Relaxed structures: TaVO5

Biaxial strain was applied to TaVO5 in the (010) plane. Positive strain is tensile. Indices refer to the conventional cell of the ordered crystal (P21/m). The atoms and the rest of the lattice relaxed, so that the only stress is the imposed one.

TaVO5 (P21/m), -3% biaxial strain in the (010) plane, relaxed in r2SCAN (VASP):
{"group": "P2_1/m", "cell": {"a": 3.799, "b": 3.808, "c": 12.027, "beta": 90.09}, "sites": [["O", "2e", 0, 0.75, 0.2674], ["O", "2e", 0.0013, 0.25, 0.0698], ["O", "2e", 0.0127, 0.75, 0.5678], ["O", "2e", 0.4873, 0.75, 0.4103], ["O", "2e", 0.4975, 0.25, 0.8948], ["Ta", "2e", 0.0041, 0.75, 0.1111], ["V", "2e", 0.0915, 0.25, 0.5896]]}

TaVO5 (P21/m), -3% biaxial strain in the (010) plane, relaxed in PBEsol (VASP):
{"group": "P2_1/m", "cell": {"a": 3.78, "b": 3.803, "c": 12.022, "beta": 90.06}, "sites": [["O", "2e", 0.0007, 0.25, 0.93], ["O", "2e", 0.0012, 0.25, 0.2674], ["O", "2e", 0.0133, 0.75, 0.4317], ["O", "2e", 0.4853, 0.75, 0.5893], ["O", "2e", 0.4985, 0.25, 0.103], ["Ta", "2e", 0.0022, 0.75, 0.8891], ["V", "2e", 0.0905, 0.25, 0.4108]]}

TaVO5 (P21/m), -1.5% biaxial strain in the (010) plane, relaxed in r2SCAN (VASP):
{"group": "P2_1/m", "cell": {"a": 3.858, "b": 3.765, "c": 12.213, "beta": 90.09}, "sites": [["O", "2e", 0.0003, 0.75, 0.7326], ["O", "2e", 0.0013, 0.75, 0.0675], ["O", "2e", 0.0103, 0.25, 0.5661], ["O", "2e", 0.4935, 0.25, 0.4089], ["O", "2e", 0.4942, 0.75, 0.8902], ["Ta", "2e", 0.0155, 0.25, 0.1126], ["V", "2e", 0.0917, 0.75, 0.591]]}

TaVO5 (P21/m), -1.5% biaxial strain in the (010) plane, relaxed in PBEsol (VASP):
{"group": "P2_1/m", "cell": {"a": 3.839, "b": 3.76, "c": 12.208, "beta": 90.06}, "sites": [["O", "2e", 0.0005, 0.25, 0.9329], ["O", "2e", 0.003, 0.25, 0.2675], ["O", "2e", 0.0113, 0.75, 0.4334], ["O", "2e", 0.4904, 0.75, 0.5907], ["O", "2e", 0.4991, 0.25, 0.1095], ["Ta", "2e", 0.0022, 0.75, 0.8875], ["V", "2e", 0.092, 0.25, 0.4094]]}

TaVO5 (P21/m), +1.5% biaxial strain in the (010) plane, relaxed in r2SCAN (VASP):
{"group": "P2_1/m", "cell": {"a": 3.976, "b": 3.681, "c": 12.585, "beta": 90.09}, "sites": [["O", "2e", 0.0021, 0.75, 0.0656], ["O", "2e", 0.0064, 0.25, 0.5638], ["O", "2e", 0.0082, 0.75, 0.7334], ["O", "2e", 0.4908, 0.25, 0.1138], ["O", "2e", 0.4968, 0.75, 0.5936], ["Ta", "2e", 0.0467, 0.75, 0.8849], ["V", "2e", 0.0946, 0.75, 0.594]]}

TaVO5 (P21/m), +1.5% biaxial strain in the (010) plane, relaxed in PBEsol (VASP):
{"group": "P2_1/m", "cell": {"a": 3.956, "b": 3.677, "c": 12.58, "beta": 90.06}, "sites": [["O", "2e", 0.002, 0.25, 0.9353], ["O", "2e", 0.0069, 0.75, 0.4361], ["O", "2e", 0.0089, 0.25, 0.2667], ["O", "2e", 0.4905, 0.75, 0.8859], ["O", "2e", 0.4987, 0.25, 0.4065], ["Ta", "2e", 0.0399, 0.25, 0.115], ["V", "2e", 0.0941, 0.25, 0.4062]]}

TaVO5 (P21/m), +3% biaxial strain in the (010) plane, relaxed in r2SCAN (VASP):
{"group": "P2_1/m", "cell": {"a": 4.034, "b": 3.642, "c": 12.771, "beta": 90.09}, "sites": [["O", "2e", 0.0033, 0.25, 0.5631], ["O", "2e", 0.0056, 0.75, 0.0657], ["O", "2e", 0.009, 0.75, 0.7335], ["O", "2e", 0.4902, 0.75, 0.5948], ["O", "2e", 0.4948, 0.25, 0.1155], ["Ta", "2e", 0.0529, 0.75, 0.8833], ["V", "2e", 0.0943, 0.75, 0.5954]]}

TaVO5 (P21/m), +3% biaxial strain in the (010) plane, relaxed in PBEsol (VASP):
{"group": "P2_1/m", "cell": {"a": 4.014, "b": 3.638, "c": 12.766, "beta": 90.06}, "sites": [["O", "2e", 0.0036, 0.75, 0.4369], ["O", "2e", 0.0059, 0.25, 0.9354], ["O", "2e", 0.0093, 0.25, 0.2664], ["O", "2e", 0.4916, 0.25, 0.4051], ["O", "2e", 0.4939, 0.75, 0.8842], ["Ta", "2e", 0.0477, 0.25, 0.1164], ["V", "2e", 0.0933, 0.25, 0.4046]]}

TaVO5 (P21/m), +3% biaxial strain in the (010) plane, other dimensions held, relaxed in r2SCAN (VASP):
{"group": "P2_1/m", "cell": {"a": 4.034, "b": 3.722, "c": 12.771, "beta": 90.09}, "sites": [["O", "2e", 0.0022, 0.75, 0.0666], ["O", "2e", 0.0066, 0.25, 0.5626], ["O", "2e", 0.0087, 0.75, 0.7341], ["O", "2e", 0.4876, 0.75, 0.5944], ["O", "2e", 0.4969, 0.25, 0.1136], ["Ta", "2e", 0.0505, 0.75, 0.8848], ["V", "2e", 0.0917, 0.75, 0.5948]]}

TaVO5 (P21/m), +3% biaxial strain in the (010) plane, other dimensions held, relaxed in PBEsol (VASP):
{"group": "P2_1/m", "cell": {"a": 4.014, "b": 3.718, "c": 12.766, "beta": 90.06}, "sites": [["O", "2e", 0.0024, 0.25, 0.9344], ["O", "2e", 0.0066, 0.75, 0.4373], ["O", "2e", 0.0087, 0.25, 0.2657], ["O", "2e", 0.4884, 0.25, 0.4054], ["O", "2e", 0.4957, 0.75, 0.8863], ["Ta", "2e", 0.0453, 0.25, 0.1148], ["V", "2e", 0.0901, 0.25, 0.4052]]}
